Cubic BaSrAuP from first principles

This crystal was derived from BaSrAuSb (F-43m) by replacing Sb by P.

Method
The geometry is from r2SCAN (VASP, 520 eV cutoff) under symmetry constraints. Values from the hybrid HSE06 (VASP) follow a separate relaxation.

Computing times, on virtual CPUs of a shared Intel Xeon server
Method | k-points | One run
r2SCAN (VASP) | 7×7×7 | 69 s on 1 CPU
LMBJ (VASP) | 7×7×7 | 66 s on 1 CPU
DD-r2SCANH (VASP) | 4×4×4 | 3.6 min on 2 CPUs
HSE06 (VASP) | 3×3×3 | 2.9 min on 1 CPU
One run is the wall time to compute the 4-atom cell from scratch, at fixed geometry with those k-points, plus any analysis of its bands, orbitals and charges, which differs between methods. One run of DD-r2SCANH (VASP) leaves out the run for its permittivity. Semilocal runs correct the energies, forces and stresses of HSE06 (VASP) for a coarse k-mesh, and a single run's time leaves them out.

The formation energy's elemental references include orthorhombic P. A mobility here is the drift mobility that phonons alone allow, with no impurities, defects or alloy disorder; a Hall mobility can be 0.6 to 2 times that. It is from the Boltzmann equation at the r2SCAN geometry, with bands fitted to a separate HSE06 run and spin–orbit coupling added. The phonons and couplings are PBEsol's, as the program for them takes no meta-GGA. The phonons are adjusted to match the speeds of sound and zone-centre vibrations of r2SCAN (VASP), and PBEsol's permittivity is lowered by a rule tuned to measured ones. In tests with r2SCAN the mobility was 0.7 to 1.2 times the highest measured one for the purest crystals (Si, Ge, GaAs and InP). Across 33 crystals this ratio was typically 1.3, as it was with PBEsol, and between 0.8 and 5 in four cases out of five. A change of under about 10% can be numerical. The HSE06 k-mesh is coarse, which can put its gap about 0.05 eV off.

Properties
Property | Method and value
Band gap (eV) | r2SCAN gives 0.87, HSE06 gives 0.98
Formation energy (eV/atom) | r2SCAN gives −1.034, HSE06 gives −0.915
Volume per atom (Å³) | r2SCAN gives 28.64, HSE06 gives 28.73
Electron mobility at 300 K (mean over directions), in cm²/(V s) | r2SCAN gives 386

In r2SCAN the gap is indirect; the valence edge is mainly P p and Au s. Local-orbital LDA in the program PySCF disagrees on the band gap, giving 0.43 eV. LDA in the program GPAW disagrees on the band gap, giving 0.46 eV.

Stability
At 0 K, r2SCAN finds no imaginary vibration at the zone centre.

Structure
Cubic, F-43m (No. 216), with a = 7.709 Å
Sr 4b (0, 0, 1/2)
P 4d (1/4, 1/4, 3/4)
Ba 4a (0, 0, 0)
Au 4c (1/4, 1/4, 1/4)